Relaxed structures: TiNb4

In TiNb4, every Ti atom was replaced by Zr or Hf. Each began in the structure of TiNb4, and the atoms and the lattice relaxed within its symmetry.

TiNb4 (C2/m), relaxed in vdW-DF2 (VASP):
{"group": "C2/m", "cell": {"a": 14.071, "b": 4.713, "c": 2.886, "beta": 98.65}, "sites": [["Nb", "4i", 0.0981, 0.5, 0.4239], ["Nb", "4i", 0.199, 0, 0.7937], ["Ti", "2a", 0, 0, 0]]}

TiNb4 (C2/m), relaxed in r2SCAN+SOC (our DFT code):
{"group": "C2/m", "cell": {"a": 13.838, "b": 4.619, "c": 2.82, "beta": 98.7}, "sites": [["Nb", "4i", 0.0982, 0.5, 0.4297], ["Nb", "4i", 0.1993, 0, 0.7935], ["Ti", "2a", 0, 0, 0]]}

TiNb4 (C2/m), relaxed in HSEsol (our DFT code):
{"group": "C2/m", "cell": {"a": 13.769, "b": 4.532, "c": 2.804, "beta": 99.22}, "sites": [["Nb", "4i", 0.0974, 0.5, 0.4382], ["Nb", "4i", 0.1991, 0, 0.7915], ["Ti", "2a", 0, 0, 0]]}

ZrNb4 (C2/m), relaxed in PBEsol (our DFT code):
{"group": "C2/m", "cell": {"a": 13.805, "b": 4.62, "c": 2.893, "beta": 97.8}, "sites": [["Nb", "4i", 0.104, 0.5, 0.4329], ["Nb", "4i", 0.203, 0, 0.7981], ["Zr", "2a", 0, 0, 0]]}

ZrNb4 (C2/m), relaxed in vdW-DF2 (VASP):
{"group": "C2/m", "cell": {"a": 14.225, "b": 4.765, "c": 2.996, "beta": 97.63}, "sites": [["Nb", "4i", 0.1042, 0.5, 0.4414], ["Nb", "4i", 0.2031, 0, 0.7972], ["Zr", "2a", 0, 0, 0]]}

ZrNb4 (C2/m), relaxed in r2SCAN+SOC (our DFT code):
{"group": "C2/m", "cell": {"a": 13.962, "b": 4.658, "c": 2.933, "beta": 97.67}, "sites": [["Nb", "4i", 0.1044, 0.5, 0.4423], ["Nb", "4i", 0.2032, 0, 0.7987], ["Zr", "2a", 0, 0, 0]]}

ZrNb4 (C2/m), relaxed in HSE06 (our DFT code):
{"group": "C2/m", "cell": {"a": 13.822, "b": 4.628, "c": 2.96, "beta": 97.46}, "sites": [["Nb", "4i", 0.1044, 0.5, 0.4471], ["Nb", "4i", 0.2044, 0, 0.7997], ["Zr", "2a", 0, 0, 0]]}

HfNb4 (C2/m), relaxed in vdW-DF2 (VASP):
{"group": "C2/m", "cell": {"a": 14.242, "b": 4.75, "c": 2.986, "beta": 98.24}, "sites": [["Hf", "2a", 0, 0, 0], ["Nb", "4i", 0.1021, 0.5, 0.4489], ["Nb", "4i", 0.2021, 0, 0.7947]]}

HfNb4 (C2/m), relaxed in r2SCAN+SOC (our DFT code):
{"group": "C2/m", "cell": {"a": 13.984, "b": 4.645, "c": 2.921, "beta": 98.5}, "sites": [["Hf", "2a", 0, 0, 0], ["Nb", "4i", 0.102, 0.5, 0.4509], ["Nb", "4i", 0.2019, 0, 0.7952]]}

HfNb4 (C2/m), relaxed in HSEsol (our DFT code):
{"group": "C2/m", "cell": {"a": 13.887, "b": 4.576, "c": 2.91, "beta": 98.93}, "sites": [["Hf", "2a", 0, 0, 0], ["Nb", "4i", 0.1015, 0.5, 0.4543], ["Nb", "4i", 0.2023, 0, 0.7956]]}

HfNb4 (C2/m), relaxed in HSE06 (our DFT code):
{"group": "C2/m", "cell": {"a": 14.016, "b": 4.614, "c": 2.926, "beta": 98.82}, "sites": [["Hf", "2a", 0, 0, 0], ["Nb", "4i", 0.1017, 0.5, 0.4585], ["Nb", "4i", 0.2021, 0, 0.797]]}

HfNb4 (C2/m), held on the lattice of TiNb4, relaxed in r2SCAN (our DFT code):
{"group": "C2/m", "cell": {"a": 13.839, "b": 4.619, "c": 2.82, "beta": 98.71}, "sites": [["Hf", "2a", 0, 0, 0], ["Nb", "4i", 0.1016, 0.5, 0.4442], ["Nb", "4i", 0.2016, 0, 0.7946]]}

HfNb4 (C2/m), held on the lattice of TiNb4, relaxed in PBEsol (our DFT code):
{"group": "C2/m", "cell": {"a": 13.643, "b": 4.584, "c": 2.796, "beta": 98.6}, "sites": [["Hf", "2a", 0, 0, 0], ["Nb", "4i", 0.1017, 0.5, 0.4361], ["Nb", "4i", 0.2018, 0, 0.7948]]}

HfNb4 (C2/m), held on the lattice of TiNb4, relaxed in vdW-DF2 (VASP):
{"group": "C2/m", "cell": {"a": 14.072, "b": 4.714, "c": 2.886, "beta": 98.65}, "sites": [["Hf", "2a", 0, 0, 0], ["Nb", "4i", 0.1015, 0.5, 0.4429], ["Nb", "4i", 0.2017, 0, 0.7939]]}

HfNb4 (C2/m), held on the lattice of TiNb4, relaxed in r2SCAN+SOC (our DFT code):
{"group": "C2/m", "cell": {"a": 13.838, "b": 4.619, "c": 2.82, "beta": 98.7}, "sites": [["Hf", "2a", 0, 0, 0], ["Nb", "4i", 0.1015, 0.5, 0.4444], ["Nb", "4i", 0.2015, 0, 0.7945]]}

HfNb4 (C2/m), held on the lattice of TiNb4, relaxed in HSE06 (our DFT code):
{"group": "C2/m", "cell": {"a": 13.887, "b": 4.566, "c": 2.823, "beta": 99.16}, "sites": [["Hf", "2a", 0, 0, 0], ["Nb", "4i", 0.1011, 0.5, 0.453], ["Nb", "4i", 0.2017, 0, 0.7944]]}
